Relaxed structures: YSc4N5

Shear strain was applied to YSc4N5 between [100] and [010]. The strain is the decrease of the right angle between them, in hundredths of a radian. Indices refer to the conventional cell of the ordered crystal (Immm). On the cubic axes of the simpler crystal in which Sc and Y aren't told apart, [010] is of the type <100> and [100] is of the type <110>. Only the atoms relaxed in the strained cells.

YSc4N5 (Immm), +1.5% shear strain between [100] and [010], relaxed in r2SCAN (VASP):
{"group": "C2/m", "cell": {"a": 5.594, "b": 16.247, "c": 3.241, "beta": 124.55}, "sites": [["N", "2d", 0, 0.5, 0.5], ["N", "4h", 0, 0.1068, 0.5], ["N", "4h", 0, 0.3006, 0.5], ["Sc", "4g", 0, 0.2017, 0], ["Sc", "4g", 0, 0.3967, 0], ["Y", "2a", 0, 0, 0]]}

YSc4N5 (Immm), +1.5% shear strain between [100] and [010], relaxed in PBEsol (VASP):
{"group": "C2/m", "cell": {"a": 5.547, "b": 16.112, "c": 3.215, "beta": 124.55}, "sites": [["N", "2d", 0, 0.5, 0.5], ["N", "4h", 0, 0.1068, 0.5], ["N", "4h", 0, 0.3005, 0.5], ["Sc", "4g", 0, 0.2018, 0], ["Sc", "4g", 0, 0.3967, 0], ["Y", "2a", 0, 0, 0]]}

YSc4N5 (Immm), +3% shear strain between [100] and [010], relaxed in r2SCAN (VASP):
{"group": "C2/m", "cell": {"a": 5.554, "b": 16.247, "c": 3.241, "beta": 123.97}, "sites": [["N", "2d", 0, 0.5, 0.5], ["N", "4h", 0, 0.1068, 0.5], ["N", "4h", 0, 0.3005, 0.5], ["Sc", "4g", 0, 0.2017, 0], ["Sc", "4g", 0, 0.3967, 0], ["Y", "2a", 0, 0, 0]]}

YSc4N5 (Immm), +3% shear strain between [100] and [010], relaxed in PBEsol (VASP):
{"group": "C2/m", "cell": {"a": 5.508, "b": 16.112, "c": 3.215, "beta": 123.98}, "sites": [["N", "2d", 0, 0.5, 0.5], ["N", "4h", 0, 0.1068, 0.5], ["N", "4h", 0, 0.3005, 0.5], ["Sc", "4g", 0, 0.2018, 0], ["Sc", "4g", 0, 0.3967, 0], ["Y", "2a", 0, 0, 0]]}

YSc4N5 (Immm), +4.5% shear strain between [100] and [010], relaxed in r2SCAN (VASP):
{"group": "C2/m", "cell": {"a": 5.514, "b": 16.247, "c": 3.242, "beta": 123.39}, "sites": [["N", "2d", 0, 0.5, 0.5], ["N", "4h", 0, 0.1068, 0.5], ["N", "4h", 0, 0.3005, 0.5], ["Sc", "4g", 0, 0.2017, 0], ["Sc", "4g", 0, 0.3967, 0], ["Y", "2a", 0, 0, 0]]}

YSc4N5 (Immm), +4.5% shear strain between [100] and [010], relaxed in PBEsol (VASP):
{"group": "C2/m", "cell": {"a": 5.468, "b": 16.112, "c": 3.215, "beta": 123.4}, "sites": [["N", "2d", 0, 0.5, 0.5], ["N", "4h", 0, 0.1068, 0.5], ["N", "4h", 0, 0.3005, 0.5], ["Sc", "4g", 0, 0.2018, 0], ["Sc", "4g", 0, 0.3967, 0], ["Y", "2a", 0, 0, 0]]}
